Crystal record: NaMn7O12 (Im-3)

The starting structure is Materials Project mp-18999.

VASP relaxed the atoms and the lattice in PBE+U, with PBE PAW potentials (O, Na_pv, Mn_pv), a 520 eV cutoff, Gaussian smearing of 0.05 eV, U = 3.9 eV on Mn d and 4×4×4 k-points along the computed cell's own vectors. r2SCAN was run once at that geometry, with no U, from the same starting spins. The spins are collinear and spin–orbit coupling is left out, so no moment has an orbital part. An atom's moment is the part within a sphere round it, so the atoms' moments needn't add up to the cell's. In a test, such moments on V to Ni lay typically 0.2 to 0.4 μB from measured ordered moments. In a test, a search of spin orders like the one below ended with antiparallel spins for three in four known antiferromagnets, and with parallel ones for seven in eight ferromagnets.

Computing times, on virtual CPUs of a shared Intel Xeon server
Method | k-points | Work | Runs | Total CPU time
PBE+U (VASP) | 4×4×4 | 1 cell of 20 atoms, relaxed | 5 | 81 min
r2SCAN (VASP) | 4×4×4 | 1 cell of 20 atoms, fixed geometry | 1 | 20 min
A total includes any relaxation, mostly from another method's geometry, and further runs for band edges, spin states, other properties or references, whose cells and meshes can differ.

In a metal, r2SCAN tends to overstate moments. The PBE+U formation energy is against the pure elements, each relaxed by the same method but with no U on Mn. It includes the fitted corrections of Wang et al. (2021) that the Materials Project uses: −0.687 eV for each O and −1.668 eV for each Mn. In a test on known compounds, such values lay typically 0.05 eV per atom from measured enthalpies, and over 0.18 in one case of ten. It doesn't show whether the crystal is stable against other compounds.

The crystal is cubic, Im-3 (No. 204), with a = 7.435 Å. These and the sites are of the conventional cell, and the computed one has 20 atoms.

Element | Site | Position | Spin moment in PBE+U (μB) | Spin moment in r2SCAN (μB)
O | 24g | 0, 0.1833, 0.3124 | −0.10 | 0.00
Na | 2a | 0, 0, 0 | 0.00 | 0.00
Mn | 8c | 1/4, 1/4, 1/4 | 3.65 | 3.42
Mn | 6b | 0, 0, 1/2 | 3.97 | 3.84

Net spin moment of the 20-atom cell: PBE+U gives 26.00 μB, r2SCAN gives 26.00 μB
Formation energy: PBE+U gives −1.954 eV/atom
Volume: PBE+U gives 10.27 Å³ per atom

In PBE+U the state given has parallel spins, and no gap or one of under 0.1 eV. Its spins started with sizes of 5 μB on Mn. The crystal was first relaxed from a start with parallel spins, and two other patterns of signs were then tried at that geometry. The first state is the one given. The nearest other had antiparallel spins that don't cancel, with a net moment of 2.00 μB for this cell, and lay 76 meV per atom of Mn above it. An order that wasn't tried may lie lower. The relaxation kept the symmetry of the atoms and their starting spins. Any distortions of under 0.02 Å were then averaged out.

The measured lattice constant a is 7.3036 Å (quoted by Materials Cloud, undated), while PBE+U gives 7.435 Å.